Relaxed structures: Li2FeSiO4

In Li2FeSiO4, one Fe atom in 4 was replaced by Cr, Cu or Sb. All runs used one cell of 32 atoms, in which the atoms and the lattice relaxed.

Li2FeSiO4 (Pmn21), spin-polarized, relaxed in r2SCAN:
{"group": "Pmn2_1", "cell": {"a": 6.26, "b": 5.294, "c": 4.926}, "sites": [["Fe", "2a", 0, 0.3206, 0.4912], ["Li", "4b", 0.2493, 0.832, 0.4971], ["O", "2a", 0, 0.3706, 0.9061], ["O", "2a", 0, 0.6757, 0.3371], ["O", "4b", 0.2145, 0.8122, 0.8956], ["Si", "2a", 0, 0.6663, 0.0056]]}

Li2FeSiO4 (Pmn21), spin-polarized, relaxed in PBEsol:
{"group": "Pmn2_1", "cell": {"a": 6.22, "b": 5.304, "c": 4.943}, "sites": [["Fe", "2a", 0, 0.3255, 0.4957], ["Li", "4b", 0.2486, 0.834, 0.498], ["O", "2a", 0, 0.3671, 0.9023], ["O", "2a", 0, 0.6716, 0.3364], ["O", "4b", 0.2168, 0.8108, 0.8955], ["Si", "2a", 0, 0.6631, 0.0041]]}

Li2FeSiO4 (Pmn21), spin-polarized, relaxed in r2SCAN+rVV10:
{"group": "Pmn2_1", "cell": {"a": 6.256, "b": 5.267, "c": 4.899}, "sites": [["Fe", "2a", 0, 0.3183, 0.49], ["Li", "4b", 0.2494, 0.8321, 0.4969], ["O", "2a", 0, 0.369, 0.9069], ["O", "2a", 0, 0.6765, 0.339], ["O", "4b", 0.2145, 0.8129, 0.8949], ["Si", "2a", 0, 0.6665, 0.0057]]}

Cr substituting for Fe in Li2FeSiO4 (Pmn21), 1 in 4, spin-polarized, relaxed in r2SCAN:
32
Lattice="0 5.2821 4.8433 0 -5.3076 4.8705 6.3329 -0.0127 4.8569" pbc="T T T"
Fe 0 -1.698 2.358
Li 1.596 0.86 2.432
O 1.768 -1.038 2.909
O 0 1.555 3.156
O 0 -3.492 3.257
Si 0 1.714 4.764
Si 0 -3.508 4.893
Li 1.562 -0.909 4.907
Li 4.684 -0.882 4.874
Fe 3.165 1.663 4.907
O 0 3.349 5.076
O 4.976 0.986 5.348
O 1.356 -4.308 5.361
O 1.351 1.011 5.375
O 0 -1.97 5.49
O 3.16 -1.739 5.629
Si 3.143 3.497 7.248
Si 3.19 -1.798 7.262
Li 4.737 0.848 7.289
Li 1.563 0.88 7.324
Cr 0 -1.625 7.502
O 3.171 -3.367 7.738
O 3.162 1.928 7.724
O 4.565 -1.051 7.766
O 1.887 -0.996 7.817
O 4.446 4.299 7.804
Li 1.648 -0.894 9.731
Li 4.771 -0.921 9.764
Fe 3.168 1.65 9.764
O 4.982 0.998 10.232
O 3.173 -1.752 10.486
Li 4.77 0.867 12.181

Cr substituting for Fe in Li2FeSiO4 (Pmn21), 1 in 4, spin-polarized, relaxed in PBEsol:
32
Lattice="0 5.3 4.8398 0 -5.3283 4.87 6.2964 -0.0142 4.8549" pbc="T T T"
Fe 0 -1.752 2.314
Li 1.585 0.848 2.429
O 1.737 -1.054 2.9
O 0 1.574 3.143
O 0 -3.482 3.263
Si 0 1.735 4.758
Si 0 -3.501 4.908
Li 1.547 -0.907 4.906
Li 4.644 -0.869 4.874
Fe 3.147 1.689 4.886
O 0 3.384 5.056
O 4.933 0.997 5.347
O 1.363 -4.317 5.362
O 1.357 1.023 5.37
O 0 -1.965 5.527
O 3.138 -1.768 5.623
Si 3.122 3.492 7.25
Si 3.175 -1.822 7.265
Li 4.711 0.834 7.283
Li 1.548 0.871 7.32
Cr 0 -1.642 7.524
O 3.142 1.917 7.736
O 3.154 -3.398 7.751
O 4.56 -1.068 7.755
O 1.871 -1.004 7.818
O 4.426 4.31 7.803
Li 1.652 -0.883 9.729
Fe 3.15 1.674 9.741
Li 4.749 -0.921 9.761
O 4.94 1.009 10.225
O 3.158 -1.782 10.478
Li 4.749 0.857 12.175

Cr substituting for Fe in Li2FeSiO4 (Pmn21), 1 in 4, spin-polarized, relaxed in r2SCAN+rVV10:
32
Lattice="0 5.2555 4.8119 0 -5.2811 4.8392 6.3302 -0.0128 4.8255" pbc="T T T"
Fe 0 -1.674 2.339
Li 1.6 0.854 2.417
O 1.767 -1.031 2.893
O 0 1.531 3.124
O 0 -3.471 3.227
Si 0 1.7 4.729
Li 4.681 -0.875 4.843
Si 0 -3.487 4.863
Li 1.559 -0.904 4.88
Fe 3.163 1.643 4.881
O 0 3.34 5.02
O 1.355 -4.29 5.329
O 1.35 1.004 5.345
O 4.975 0.978 5.315
O 0 -1.951 5.461
O 3.159 -1.725 5.582
Si 3.188 -1.787 7.214
Li 4.73 0.841 7.242
Si 3.142 3.481 7.2
Li 1.56 0.876 7.282
Cr 0 -1.615 7.475
O 3.169 -3.359 7.682
O 4.564 -1.044 7.719
O 3.161 1.91 7.668
O 1.888 -0.985 7.769
O 4.442 4.284 7.756
Li 1.649 -0.887 9.668
Li 4.772 -0.917 9.705
Fe 3.167 1.63 9.707
O 4.981 0.991 10.17
O 3.171 -1.738 10.408
Li 4.771 0.863 12.108

Cu substituting for Fe in Li2FeSiO4 (Pmn21), 1 in 4, spin-polarized, relaxed in r2SCAN:
32
Lattice="0 5.3071 4.9185 0 -5.313 4.9249 6.221 -0.003 4.9217" pbc="T T T"
Fe 0 -1.76 2.549
Li 1.53 0.927 2.476
O 1.741 -0.997 2.957
O 0 1.711 3.269
Si 0 -3.538 4.883
Li 4.688 -0.911 4.913
Fe 3.113 1.72 4.945
Si 0 1.76 4.881
Li 1.541 -0.9 4.967
O 0 -1.969 5.287
O 1.344 -4.317 5.425
O 1.357 0.992 5.426
O 4.877 0.993 5.422
O 0 3.295 5.478
O 3.113 -1.758 5.728
Si 3.108 -1.762 7.368
Cu 0 -1.629 7.414
Li 1.542 0.84 7.384
Li 4.691 0.924 7.398
Si 3.113 3.548 7.364
O 3.128 -3.329 7.873
O 1.82 -0.96 7.927
O 4.48 -1 7.879
O 3.093 1.981 7.87
O 4.401 4.35 7.924
O 0 1.693 8.158
Li 1.533 -0.914 9.834
Li 4.68 -0.903 9.889
Fe 3.108 1.717 9.867
O 4.864 0.989 10.348
O 3.108 -1.761 10.649
Li 4.679 0.837 12.305

Cu substituting for Fe in Li2FeSiO4 (Pmn21), 1 in 4, spin-polarized, relaxed in PBEsol:
32
Lattice="0 5.3345 4.9295 0 -5.3381 4.9333 6.1804 -0.0018 4.9314" pbc="T T T"
Fe 0 -1.788 2.545
Li 1.52 0.926 2.48
O 1.716 -1 2.959
O 0 1.721 3.269
Si 0 -3.544 4.895
Li 4.66 -0.911 4.918
Si 0 1.777 4.886
Fe 3.093 1.75 4.943
Li 1.528 -0.899 4.975
O 0 -1.974 5.31
O 1.35 -4.338 5.434
O 1.364 1.001 5.436
O 4.831 0.998 5.432
O 0 3.314 5.501
O 3.09 -1.787 5.738
Si 3.084 -1.773 7.389
Cu 0 -1.658 7.408
Li 1.53 0.841 7.396
Li 4.661 0.924 7.411
Si 3.097 3.563 7.387
O 3.107 -3.344 7.911
O 1.8 -0.952 7.947
O 4.464 -1.002 7.891
O 3.074 1.992 7.909
O 4.38 4.385 7.945
O 0 1.714 8.172
Li 1.52 -0.913 9.849
Li 4.652 -0.901 9.906
Fe 3.087 1.749 9.875
O 4.816 0.999 10.368
O 3.09 -1.788 10.669
Li 4.651 0.839 12.328

Cu substituting for Fe in Li2FeSiO4 (Pmn21), 1 in 4, spin-polarized, relaxed in r2SCAN+rVV10:
32
Lattice="0 5.2794 4.8924 0 -5.2879 4.9015 6.2142 -0.0042 4.897" pbc="T T T"
Fe 0 -1.742 2.545
Li 1.531 0.92 2.464
O 1.741 -0.987 2.948
O 0 1.699 3.243
Si 0 -3.524 4.86
Li 1.542 -0.895 4.942
Li 4.686 -0.909 4.891
Fe 3.11 1.7 4.921
Si 0 1.75 4.854
O 0 -1.954 5.257
O 1.342 -4.302 5.404
O 1.355 0.983 5.401
O 4.872 0.982 5.4
O 0 3.285 5.45
O 3.11 -1.745 5.691
Si 3.104 -1.753 7.33
Li 1.539 0.834 7.345
Si 3.11 3.53 7.326
Cu 0 -1.615 7.374
Li 4.684 0.915 7.361
O 3.126 -3.323 7.828
O 4.473 -0.991 7.845
O 3.088 1.961 7.824
O 1.815 -0.955 7.891
O 4.399 4.328 7.886
O 0 1.679 8.111
Li 1.529 -0.913 9.788
Li 4.673 -0.9 9.839
Fe 3.104 1.696 9.818
O 4.859 0.979 10.298
O 3.104 -1.75 10.588
Li 4.676 0.83 12.242

Sb substituting for Fe in Li2FeSiO4 (Pmn21), 1 in 4, spin-polarized, relaxed in r2SCAN:
32
Lattice="0 5.3482 5.0172 0 -5.2001 4.8571 6.4895 0.074 4.9372" pbc="T T T"
Fe 0 -1.693 2.393
Li 1.673 0.889 2.492
O 1.803 -1.013 2.93
O 0 1.967 3.207
Li 1.68 -0.802 4.846
Si 0 -3.542 4.875
Si 0 1.877 4.907
Li 4.767 -0.803 5.039
Fe 3.277 1.782 5.02
O 0 3.458 5.331
O 1.365 -4.237 5.431
O 0 -1.948 5.406
O 1.347 1.087 5.371
O 5.125 1.037 5.511
O 3.18 -1.605 5.762
Si 3.319 -1.691 7.382
Sb 0 -1.306 7.403
Li 1.656 1.037 7.427
Li 4.816 0.963 7.43
Si 3.171 3.584 7.462
O 3.27 -3.27 7.806
O 4.687 -0.939 7.867
O 3.22 2.004 7.886
O 2.055 -0.895 8.058
O 4.434 4.379 8.138
O 0 1.789 8.264
Li 4.81 -0.728 9.783
Li 1.723 -0.729 9.976
Fe 3.212 1.856 9.957
O 5.143 1.161 10.308
O 3.309 -1.531 10.699
Li 4.834 1.111 12.365

Sb substituting for Fe in Li2FeSiO4 (Pmn21), 1 in 4, spin-polarized, relaxed in PBEsol:
32
Lattice="0 5.3542 5.0137 0 -5.2107 4.8587 6.4501 0.0717 4.9362" pbc="T T T"
Fe 0 -1.745 2.365
Li 1.646 0.885 2.488
O 1.758 -1.025 2.913
O 0 1.927 3.214
Li 1.657 -0.814 4.842
Si 0 -3.532 4.861
Si 0 1.869 4.92
Li 4.728 -0.795 5.044
Fe 3.254 1.791 5.018
O 0 3.47 5.31
O 1.372 -4.232 5.422
O 0 -1.932 5.38
O 1.358 1.081 5.393
O 5.078 1.05 5.5
O 3.156 -1.638 5.758
Si 3.301 -1.697 7.389
Sb 0 -1.321 7.432
Li 1.67 1.04 7.42
Li 4.804 0.957 7.424
Si 3.149 3.585 7.466
O 3.226 -3.275 7.841
O 4.692 -0.953 7.849
O 3.224 2.008 7.918
O 2.057 -0.853 8.061
O 4.393 4.429 8.138
O 0 1.771 8.234
Li 4.793 -0.743 9.779
Li 1.722 -0.723 9.98
Fe 3.196 1.863 9.954
O 5.092 1.152 10.329
O 3.295 -1.566 10.694
Li 4.78 1.112 12.356

Sb substituting for Fe in Li2FeSiO4 (Pmn21), 1 in 4, spin-polarized, relaxed in r2SCAN+rVV10:
32
Lattice="0 5.3207 4.9969 0 -5.1665 4.8301 6.4789 0.0771 4.9135" pbc="T T T"
Fe 0 -1.672 2.377
Li 1.663 0.887 2.487
O 1.799 -1.004 2.916
O 0 1.952 3.186
Si 0 -3.518 4.844
Li 1.67 -0.796 4.821
Si 0 1.868 4.885
Li 4.758 -0.796 5.018
Fe 3.272 1.765 5.003
O 0 3.451 5.298
O 1.363 -4.209 5.405
O 0 -1.922 5.364
O 1.346 1.081 5.352
O 5.116 1.034 5.489
O 3.17 -1.588 5.727
Si 3.31 -1.674 7.346
Sb 0 -1.281 7.366
Li 1.656 1.034 7.391
Li 4.816 0.964 7.401
Si 3.168 3.569 7.43
O 3.259 -3.254 7.766
O 4.679 -0.927 7.829
O 3.22 1.99 7.849
O 2.05 -0.878 8.026
O 4.428 4.365 8.109
O 0 1.777 8.213
Li 4.809 -0.719 9.735
Li 1.721 -0.718 9.931
Fe 3.207 1.842 9.916
O 5.133 1.158 10.266
O 3.309 -1.511 10.641
Li 4.823 1.111 12.305
